Relaxed structures: CdAs2

Biaxial strain was applied to CdAs2 in the (100) plane. Positive strain is tensile. The atoms and the rest of the lattice relaxed, so that the only stress is the imposed one.

CdAs2 (I4122), relaxed in HSE06 (VASP):
{"group": "I4_122", "cell": {"a": 8.058, "c": 4.705}, "sites": [["As", "8f", 0.0633, 0.25, 0.625], ["Cd", "4a", 0, 0, 0]]}

CdAs2 (I4122), -1.6% biaxial strain in the (100) plane, relaxed in HSE06 (VASP):
{"group": "I2_12_12_1", "cell": {"a": 4.627, "b": 7.93, "c": 8.234}, "sites": [["As", "4b", 0.25, 0.0576, 0], ["As", "4c", 0, 0.25, 0.8187], ["Cd", "4a", 0.1212, 0.5, 0.25]]}

CdAs2 (I4122), -1.6% biaxial strain in the (100) plane, relaxed in PBEsol (GPAW):
{"group": "I2_12_12_1", "cell": {"a": 4.589, "b": 7.814, "c": 8.131}, "sites": [["As", "4b", 0.25, 0.0517, 0], ["As", "4c", 0, 0.25, 0.8142], ["Cd", "4a", 0.1203, 0.5, 0.25]]}

CdAs2 (I4122), -1.6% biaxial strain in the (100) plane, relaxed in r2SCAN (VASP):
{"group": "I2_12_12_1", "cell": {"a": 4.637, "b": 7.921, "c": 8.233}, "sites": [["As", "4b", 0.25, 0.0562, 0], ["As", "4c", 0, 0.25, 0.8176], ["Cd", "4a", 0.121, 0.5, 0.25]]}

CdAs2 (I4122), -0.8% biaxial strain in the (100) plane, relaxed in HSE06 (VASP):
{"group": "I2_12_12_1", "cell": {"a": 4.664, "b": 7.994, "c": 8.147}, "sites": [["As", "4b", 0.25, 0.0605, 0], ["As", "4c", 0, 0.25, 0.816], ["Cd", "4a", 0.1231, 0.5, 0.25]]}

CdAs2 (I4122), -0.8% biaxial strain in the (100) plane, relaxed in PBEsol (GPAW):
{"group": "I2_12_12_1", "cell": {"a": 4.626, "b": 7.878, "c": 8.037}, "sites": [["As", "4b", 0.25, 0.0549, 0], ["As", "4c", 0, 0.25, 0.811], ["Cd", "4a", 0.1227, 0.5, 0.25]]}

CdAs2 (I4122), -0.8% biaxial strain in the (100) plane, relaxed in r2SCAN (VASP):
{"group": "I2_12_12_1", "cell": {"a": 4.675, "b": 7.986, "c": 8.14}, "sites": [["As", "4b", 0.25, 0.0593, 0], ["As", "4c", 0, 0.25, 0.8146], ["Cd", "4a", 0.123, 0.5, 0.25]]}

CdAs2 (I4122), +0.8% biaxial strain in the (100) plane, relaxed in HSE06 (VASP):
{"group": "I2_12_12_1", "cell": {"a": 4.739, "b": 7.977, "c": 8.123}, "sites": [["As", "4b", 0.25, 0.0607, 0.5], ["As", "4c", 0, 0.25, 0.3159], ["Cd", "4a", 0.1233, 0.5, 0.75]]}

CdAs2 (I4122), +0.8% biaxial strain in the (100) plane, relaxed in PBEsol (GPAW):
{"group": "I2_12_12_1", "cell": {"a": 4.701, "b": 7.848, "c": 8.005}, "sites": [["As", "4b", 0.25, 0.0548, 0.5], ["As", "4c", 0, 0.25, 0.3108], ["Cd", "4a", 0.1228, 0.5, 0.75]]}

CdAs2 (I4122), +0.8% biaxial strain in the (100) plane, relaxed in r2SCAN (VASP):
{"group": "I2_12_12_1", "cell": {"a": 4.75, "b": 7.962, "c": 8.115}, "sites": [["As", "4b", 0.25, 0.0591, 0.5], ["As", "4c", 0, 0.25, 0.3147], ["Cd", "4a", 0.1232, 0.5, 0.75]]}

CdAs2 (I4122), +1.6% biaxial strain in the (100) plane, relaxed in HSE06 (VASP):
{"group": "I2_12_12_1", "cell": {"a": 4.777, "b": 7.894, "c": 8.188}, "sites": [["As", "4b", 0.25, 0.0581, 0.5], ["As", "4c", 0, 0.25, 0.3185], ["Cd", "4a", 0.1216, 0.5, 0.75]]}

CdAs2 (I4122), +1.6% biaxial strain in the (100) plane, relaxed in PBEsol (GPAW):
{"group": "I2_12_12_1", "cell": {"a": 4.738, "b": 7.756, "c": 8.069}, "sites": [["As", "4b", 0.25, 0.0516, 0.5], ["As", "4c", 0, 0.25, 0.3137], ["Cd", "4a", 0.1206, 0.5, 0.75]]}

CdAs2 (I4122), +1.6% biaxial strain in the (100) plane, relaxed in r2SCAN (VASP):
{"group": "I2_12_12_1", "cell": {"a": 4.788, "b": 7.875, "c": 8.179}, "sites": [["As", "4b", 0.25, 0.0564, 0.5], ["As", "4c", 0, 0.25, 0.3173], ["Cd", "4a", 0.1214, 0.5, 0.75]]}

CdAs2 (I4122), +1.6% biaxial strain in the (100) plane, other dimensions held, relaxed in HSE06 (VASP):
{"group": "I2_12_12_1", "cell": {"a": 4.777, "b": 8.059, "c": 8.188}, "sites": [["As", "4b", 0.25, 0.0628, 0.5], ["As", "4c", 0, 0.25, 0.3172], ["Cd", "4a", 0.1236, 0.5, 0.75]]}

CdAs2 (I4122), +1.6% biaxial strain in the (100) plane, other dimensions held, relaxed in PBEsol (GPAW):
{"group": "I2_12_12_1", "cell": {"a": 4.738, "b": 7.941, "c": 8.069}, "sites": [["As", "4b", 0.25, 0.0574, 0.5], ["As", "4c", 0, 0.25, 0.3121], ["Cd", "4a", 0.1233, 0.5, 0.75]]}

CdAs2 (I4122), +1.6% biaxial strain in the (100) plane, other dimensions held, relaxed in r2SCAN (VASP):
{"group": "I2_12_12_1", "cell": {"a": 4.788, "b": 8.05, "c": 8.179}, "sites": [["As", "4b", 0.25, 0.0614, 0.5], ["As", "4c", 0, 0.25, 0.316], ["Cd", "4a", 0.1235, 0.5, 0.75]]}
